Relaxed structures: Pb8Cd2S5Te5

A uniaxial stress strained Pb8Cd2S5Te5 along [100]. Positive strain is tensile. Indices refer to the conventional cell of the ordered crystal (Cm). The atoms and the rest of the lattice relaxed, so that the only stress is the imposed one.

Pb8Cd2S5Te5 (Cm), -2% uniaxial strain along [100], relaxed in PBE (VASP):
{"group": "Cm", "cell": {"a": 31.188, "b": 4.397, "c": 9.094, "beta": 99.09}, "sites": [["Cd", "2a", 0.4889, 0.5, 0.0442], ["Cd", "2a", 0.4991, 0.5, 0.5693], ["Pb", "2a", 0.091, 0.5, 0.2758], ["Pb", "2a", 0.1026, 0.5, 0.831], ["Pb", "2a", 0.1965, 0, 0.5782], ["Pb", "2a", 0.1976, 0, 0.1149], ["Pb", "2a", 0.2945, 0.5, 0.3792], ["Pb", "2a", 0.3061, 0.5, 0.9294], ["Pb", "2a", 0.4008, 0, 0.7287], ["Pb", "2a", 0.4021, 0, 0.1961], ["S", "2a", 0.0009, 0.5, 0.2016], ["S", "2a", 0.1068, 0, 0.0378], ["S", "2a", 0.2015, 0.5, 0.3275], ["S", "2a", 0.3069, 0, 0.1338], ["S", "2a", 0.404, 0.5, 0.9403], ["Te", "2a", 0.0015, 0.5, 0.7835], ["Te", "2a", 0.0881, 0, 0.5241], ["Te", "2a", 0.2044, 0.5, 0.8312], ["Te", "2a", 0.2981, 0, 0.6279], ["Te", "2a", 0.4086, 0.5, 0.4454]]}

Pb8Cd2S5Te5 (Cm), -1% uniaxial strain along [100], relaxed in PBE (VASP):
{"group": "Cm", "cell": {"a": 31.506, "b": 4.395, "c": 9.083, "beta": 99.61}, "sites": [["Cd", "2a", 0.4871, 0.5, 0.045], ["Cd", "2a", 0.4995, 0.5, 0.5697], ["Pb", "2a", 0.0897, 0.5, 0.2749], ["Pb", "2a", 0.1026, 0.5, 0.8309], ["Pb", "2a", 0.1969, 0, 0.5778], ["Pb", "2a", 0.1976, 0, 0.1152], ["Pb", "2a", 0.2945, 0.5, 0.3791], ["Pb", "2a", 0.3055, 0.5, 0.9281], ["Pb", "2a", 0.401, 0, 0.7274], ["Pb", "2a", 0.4013, 0, 0.1957], ["S", "2a", 0.0006, 0.5, 0.2024], ["S", "2a", 0.1081, 0, 0.0382], ["S", "2a", 0.2027, 0.5, 0.3279], ["S", "2a", 0.3076, 0, 0.1343], ["S", "2a", 0.4034, 0.5, 0.9394], ["Te", "2a", 0.0018, 0.5, 0.7844], ["Te", "2a", 0.088, 0, 0.5238], ["Te", "2a", 0.2044, 0.5, 0.8309], ["Te", "2a", 0.2984, 0, 0.6289], ["Te", "2a", 0.4092, 0.5, 0.4458]]}

Pb8Cd2S5Te5 (Cm), +1% uniaxial strain along [100], relaxed in PBE (VASP):
{"group": "Cm", "cell": {"a": 32.141, "b": 4.389, "c": 9.065, "beta": 100.53}, "sites": [["Cd", "2a", 0.0003, 0, 0.5712], ["Cd", "2a", 0.4841, 0.5, 0.0467], ["Pb", "2a", 0.0867, 0.5, 0.2737], ["Pb", "2a", 0.1027, 0.5, 0.8323], ["Pb", "2a", 0.198, 0, 0.1145], ["Pb", "2a", 0.198, 0, 0.5759], ["Pb", "2a", 0.2949, 0.5, 0.3786], ["Pb", "2a", 0.3043, 0.5, 0.9259], ["Pb", "2a", 0.3998, 0, 0.1955], ["Pb", "2a", 0.4013, 0, 0.7264], ["S", "2a", 0.1103, 0, 0.0394], ["S", "2a", 0.2054, 0.5, 0.3272], ["S", "2a", 0.3083, 0, 0.1348], ["S", "2a", 0.4025, 0.5, 0.9382], ["S", "2a", 0.4993, 0, 0.204], ["Te", "2a", 0.0026, 0.5, 0.7865], ["Te", "2a", 0.0876, 0, 0.523], ["Te", "2a", 0.2044, 0.5, 0.8287], ["Te", "2a", 0.2992, 0, 0.6305], ["Te", "2a", 0.4105, 0.5, 0.447]]}

Pb8Cd2S5Te5 (Cm), +2% uniaxial strain along [100], relaxed in PBE (VASP):
{"group": "Cm", "cell": {"a": 32.46, "b": 4.387, "c": 9.056, "beta": 100.96}, "sites": [["Cd", "2a", 0.0006, 0, 0.5723], ["Cd", "2a", 0.4827, 0.5, 0.0475], ["Pb", "2a", 0.0848, 0.5, 0.2733], ["Pb", "2a", 0.1027, 0.5, 0.8334], ["Pb", "2a", 0.1983, 0, 0.1138], ["Pb", "2a", 0.1989, 0, 0.5749], ["Pb", "2a", 0.2953, 0.5, 0.378], ["Pb", "2a", 0.3037, 0.5, 0.9248], ["Pb", "2a", 0.3991, 0, 0.1955], ["Pb", "2a", 0.4015, 0, 0.7261], ["S", "2a", 0.1114, 0, 0.0403], ["S", "2a", 0.207, 0.5, 0.3265], ["S", "2a", 0.3086, 0, 0.135], ["S", "2a", 0.402, 0.5, 0.9375], ["S", "2a", 0.4984, 0, 0.2049], ["Te", "2a", 0.0029, 0.5, 0.7879], ["Te", "2a", 0.0872, 0, 0.5224], ["Te", "2a", 0.2044, 0.5, 0.8271], ["Te", "2a", 0.2996, 0, 0.6312], ["Te", "2a", 0.4111, 0.5, 0.4476]]}

Pb8Cd2S5Te5 (Cm), +2% uniaxial strain along [100], other dimensions held, relaxed in PBE (VASP):
{"group": "Cm", "cell": {"a": 32.46, "b": 4.392, "c": 9.08, "beta": 100.29}, "sites": [["Cd", "2a", 0.0174, 0, 0.9541], ["Cd", "2a", 0.4995, 0.5, 0.4282], ["Pb", "2a", 0.0984, 0.5, 0.2735], ["Pb", "2a", 0.1007, 0.5, 0.8038], ["Pb", "2a", 0.1961, 0, 0.0742], ["Pb", "2a", 0.2049, 0, 0.6217], ["Pb", "2a", 0.3006, 0.5, 0.4234], ["Pb", "2a", 0.3018, 0.5, 0.8854], ["Pb", "2a", 0.3972, 0, 0.1659], ["Pb", "2a", 0.4156, 0, 0.7267], ["S", "2a", 0.0019, 0.5, 0.7975], ["S", "2a", 0.098, 0, 0.0625], ["S", "2a", 0.1915, 0.5, 0.8652], ["S", "2a", 0.293, 0, 0.6728], ["S", "2a", 0.3887, 0.5, 0.96], ["Te", "2a", 0.0887, 0, 0.5526], ["Te", "2a", 0.2004, 0.5, 0.3691], ["Te", "2a", 0.2955, 0, 0.1717], ["Te", "2a", 0.4129, 0.5, 0.4782], ["Te", "2a", 0.4973, 0, 0.2135]]}
